Relaxed structures: CoNiB

Biaxial strain was applied to CoNiB in the (100) plane. Positive strain is tensile. Indices refer to the conventional cell of the ordered crystal (Fmmm). On the tetragonal axes of the simpler crystal in which Co and Ni aren't told apart, (100) is of the type {001}. The atoms and the rest of the lattice relaxed, so that the only stress is the imposed one.

CoNiB (Fmmm), spin-polarized, relaxed in revTPSS (VASP):
{"group": "Fmmm", "cell": {"a": 4.148, "b": 6.942, "c": 6.999}, "sites": [["B", "8f", 0.25, 0.25, 0.25], ["Co", "8i", 0, 0, 0.1655], ["Ni", "8h", 0, 0.1672, 0.5]]}

CoNiB (Fmmm), -1.2% biaxial strain in the (100) plane, spin-polarized, relaxed in PBEsol (VASP):
{"group": "Fmmm", "cell": {"a": 4.196, "b": 6.852, "c": 6.903}, "sites": [["B", "8f", 0.25, 0.25, 0.25], ["Co", "8i", 0, 0, 0.1665], ["Ni", "8h", 0, 0.1683, 0.5]]}

CoNiB (Fmmm), -2.4% biaxial strain in the (100) plane, spin-polarized, relaxed in PBEsol (VASP):
{"group": "Fmmm", "cell": {"a": 4.244, "b": 6.768, "c": 6.819}, "sites": [["B", "8f", 0.25, 0.25, 0.25], ["Co", "8i", 0, 0, 0.1671], ["Ni", "8h", 0, 0.1693, 0.5]]}

CoNiB (Fmmm), -3.6% biaxial strain in the (100) plane, spin-polarized, relaxed in PBEsol (VASP):
{"group": "Fmmm", "cell": {"a": 4.3, "b": 6.685, "c": 6.735}, "sites": [["B", "8f", 0.25, 0.25, 0.25], ["Co", "8i", 0, 0, 0.1681], ["Ni", "8h", 0, 0.1704, 0.5]]}

CoNiB (Fmmm), -3.6% biaxial strain in the (100) plane, spin-polarized, relaxed in revTPSS (VASP):
{"group": "Fmmm", "cell": {"a": 4.303, "b": 6.693, "c": 6.747}, "sites": [["B", "8f", 0.25, 0.25, 0.25], ["Co", "8i", 0, 0, 0.1681], ["Ni", "8h", 0, 0.1706, 0.5]]}

CoNiB (Fmmm), -3.6% biaxial strain in the (100) plane, other dimensions held, spin-polarized, relaxed in PBEsol (VASP):
{"group": "Fmmm", "cell": {"a": 4.152, "b": 6.685, "c": 6.735}, "sites": [["B", "8f", 0.25, 0.25, 0.25], ["Co", "8i", 0, 0, 0.1659], ["Ni", "8h", 0, 0.1679, 0.5]]}
